Computed properties of MgLa2Zn (P4/mmm)

The starting structure is a calculated one from the Alexandria database (agm003186561).

Structure relaxed by PBEsol in a DFT program. Relaxed separately: the hybrid HSE06.

Computing times, on virtual CPUs of a shared AMD EPYC server
Method | k-points | One run
PBEsol | 10×10×5 | 22 s on 1 CPU
r2SCAN | 10×10×5 | 31 s on 1 CPU
HSE06 | 8×8×4 | 47 s on 2 CPUs
One run is the wall time to compute the 4-atom cell from scratch, at fixed geometry with those k-points, plus any analysis of its bands, orbitals and charges, which differs between methods.

The plasma energy is the unscreened one, from the bands' slopes on the Fermi surface, which was sampled on a fine grid of its own, and not on the k-mesh. It is not the plasmon's energy, which is shifted by transitions between bands. Among metals that have been measured, Drude fits to optical data mostly come within 10% of such values for simple and noble metals. They are up to about 40% lower for transition metals and their compounds, and lower still for strongly correlated ones. The mean over directions is a root mean square. The resistivity is only the part that phonons cause in a perfect, ordered crystal, by the Boltzmann equation with harmonic phonons and no thermal expansion. In tests, half of 74 compounds measured 1.1 to 2 times r2SCAN's value, or 1.2 to 2.1 times PBEsol's, in part from their defects. A quarter measured more, carbides often several times as much, and a few about a third less than was computed. The mean over directions is the inverse of the mean conductivity, and is near a polycrystal's value. HSE06 tends to make a metal's bands too wide and its moments too large, so a GGA is often nearer to measurement.

The crystal is tetragonal (P4/mmm). Its primitive cell in POSCAR format:
MgLa2Zn
1.0
3.7741 0 0
0 3.7741 0
0 0 7.6799
Mg Zn La
1 1 2
Direct
0.5 0.5 0
0.5 0.5 0.5
0 0 0.2753
0 0 0.7247

Method | Formation energy (eV/atom) | Volume per atom (Å³) | Resistivity from phonons at 300 K (mean over directions), in μΩ cm | Drude plasma energy (mean over directions), in eV
PBEsol | −0.190 | 27.35 | 49.0 | 3.69
HSE06 | −0.258 | 29.26 | n/a | n/a

It has no band gap in PBEsol, and the states at the Fermi level are mainly La d. It has none in HSE06 either.

At 0 K, PBEsol finds no imaginary vibration in a supercell of 128 atoms, though the machine-learned potential MACE-MPA-0 finds a vibration that is very soft or unstable.